La4PAsBiSb (P2/m)

La4PAsBiSb was derived from Sc4PAsSb2 (P2/m) by replacing 50% of the Sb by Bi in an ordered pattern, then replacing Sc by La.

We optimised the atoms and lattice with plane-wave r2SCAN, keeping the symmetry. For comparison we relaxed it with the hybrid HSE06, PBEsol and the machine-learned potential MACE-MPA-0.

Computing times, on virtual CPUs of a shared AMD EPYC server
Method | k-points | One run
r2SCAN | 6×9×5 | 2.1 min on 1 CPU
PBEsol | 6×9×5 | 87 s on 1 CPU
r2SCAN+SOC | 6×9×5 | 1.7 min on 4 CPUs
HSE06 | 5×7×4 | 60 s on 6 CPUs
MACE-MPA-0 | n/a | under 1 s on 1 CPU
One run is the wall time to compute the 8-atom cell from scratch, at fixed geometry with those k-points, plus any analysis of its bands, orbitals and charges, which differs between methods.

The formation energy's elemental references include orthorhombic P. HSE06 tends to make a metal's bands too wide and its moments too large, so a GGA is often nearer to measurement. The density of states is a broadened average over interpolated bands, and can be 20% or more from the value at the Fermi level itself.

The crystal is monoclinic, P2/m (No. 10), with a = 7.774 Å, b = 4.488 Å, c = 7.844 Å, β = 109.3°. Its sites are P 1g (1/2, 0, 1/2); La 2m (0.248, 0, 0.732), 2n (0.261, 1/2, 0.271); As 1f (0, 1/2, 1/2); Bi 1a (0, 0, 0); Sb 1e (1/2, 1/2, 0).

Property | r2SCAN | HSE06 | PBEsol | MACE-MPA-0
Formation energy (eV/atom) | −1.602 | −1.584 | −1.332 | −1.356
Volume per atom (Å³) | 32.29 | 31.89 | 30.78 | 32.06
Bulk modulus (GPa) | n/a | 63 | 64 | 55
Density of states at E_F (states/eV per atom) | 0.09 | 0.07 | 0.17 | n/a
Shear modulus (GPa) | n/a | 38 | 35 | 34
Debye temperature from elasticity (K) | n/a | 253 | 241 | 239
Highest phonon at Γ (cm⁻¹) | 204 | 207 | 209 | 199

It has no band gap in r2SCAN. It has none in HSE06 either.

At 0 K, r2SCAN finds no imaginary vibration at the zone centre.